Ta6GaSn (P-6m2)

This crystal was modelled from Ti6GaSn (P-6m2; itself made from Mn3Ga by substitution) by replacing Ti by Ta.

How was it computed?
VASP relaxed the cell in PBE, with PBE PAW potentials (Ga_d, Sn_d, Ta_pv), a 450 eV cutoff, Gaussian smearing of 0.1 eV. That geometry also served for r2SCAN (VASP). A copy was also relaxed with the machine-learned potential PET-OMat-S.

Computing times, on virtual CPUs of a shared server
Method | k-points | One run
PBE (VASP) | 8×8×8 | 2 min on 4 CPUs
r2SCAN (VASP) | 8×8×8 | 2.1 min on 12 CPUs
PET-OMat-S | n/a | under 1 s on 1 CPU
One run is the wall time to compute the 8-atom cell from scratch, at fixed geometry with those k-points, plus any analysis of its bands, orbitals and charges, which differs between methods.

A machine-learned potential finds that this structure, once disturbed, distorts and gains at least 74 meV per atom. The density of states is a broadened average over interpolated bands, and can be 20% or more from the value at the Fermi level itself.

What does the calculation predict?
Property | PBE | PET-OMat-S | r2SCAN
Formation energy (eV/atom) | 0.048 | 0.026 | n/a
Volume per atom (Å³) | 18.42 | 18.31 | n/a
Density of states at E_F (states/eV per atom) | 1.19 | n/a | 1.06

It has no band gap in PBE, and the states at the Fermi level are mainly Ta d.

What is known of its stability?
At 0 K, PET-OMat-S finds it unstable, with imaginary vibration at the zone centre (down to 58i cm⁻¹). In PBE it is unstable against its elements.

Where are the atoms?
The crystal is hexagonal (P-6m2). Its primitive cell in fractional coordinates:
a, b, c = 5.931, 5.931, 4.837 Å; α, β, γ = 90°, 90°, 120°
Ta 0.1688 0.3377 0.5
Ta 0.6623 0.8312 0.5
Ta 0.1688 0.8312 0.5
Ta 0.8442 0.6885 0
Ta 0.3115 0.1558 0
Ta 0.8442 0.1558 0
Ga 0.3333 0.6667 0
Sn 0.6667 0.3333 0.5